Crystal record: Cd2AlAsN4 (Pmn21)

Cd2AlAsN4 was modelled from Mg2InPN4 (Pmn21) by replacing Mg by Cd, then replacing In by Al, then replacing P by As.

r2SCAN: meta-GGA DFT (our DFT code), gave the structure
HSE06: hybrid DFT (VASP), at the r2SCAN geometry
PBEsol: plane-wave DFT (our DFT code), relaxed for itself

Computing times, on virtual CPUs of a shared AMD EPYC server
Method | k-points | One run
r2SCAN (our DFT code) | 4×4×5 | 88 s on 1 CPU
PBEsol (our DFT code) | 4×4×5 | 57 s on 1 CPU
mBJ (VASP) | 4×4×5 | not given
HSE06 (VASP) | 2×2×3 | not given
One run is the wall time to compute the 16-atom cell from scratch, at fixed geometry with those k-points, plus any analysis of its bands, orbitals and charges, which differs between methods.

The crystal is orthorhombic (Pmn21). Its primitive cell in POSCAR format:
Cd2AlAsN4
1.0
6.3119 0 0
0 6.0366 0
0 0 5.419
N Cd As Al
8 4 2 2
Direct
0 0.6039 0.8462
0.5 0.3961 0.3462
0 0.3776 0.3329
0.5 0.6224 0.8329
0.2432 0.1978 0.9212
0.2568 0.8022 0.4212
0.7568 0.1978 0.9212
0.7432 0.8022 0.4212
0.2474 0.8342 0.0023
0.2526 0.1658 0.5023
0.7526 0.8342 0.0023
0.7474 0.1658 0.5023
0 0.3454 0.0054
0.5 0.6546 0.5054
0 0.6454 0.5032
0.5 0.3546 0.0032

At 0 K, r2SCAN finds no imaginary vibration at the zone centre.

Property | Method and value
Band gap (eV) | r2SCAN gives 1.09, HSE06 gives 1.98, PBEsol gives 0.71
Formation energy (eV/atom) | r2SCAN gives −0.239, PBEsol gives −0.170
Volume per atom (Å³) | r2SCAN gives 12.90, PBEsol gives 12.82
Bulk modulus (GPa) | PBEsol gives 154
Harmonic-mean electron mass (m_e) | r2SCAN gives 0.192, PBEsol gives 0.165

In r2SCAN the gap is nearly direct; the valence edge is mainly N p; the conduction edge is mainly Cd s and N s. LDA in the program VASP disagrees on the formation energy, giving −0.361 eV/atom.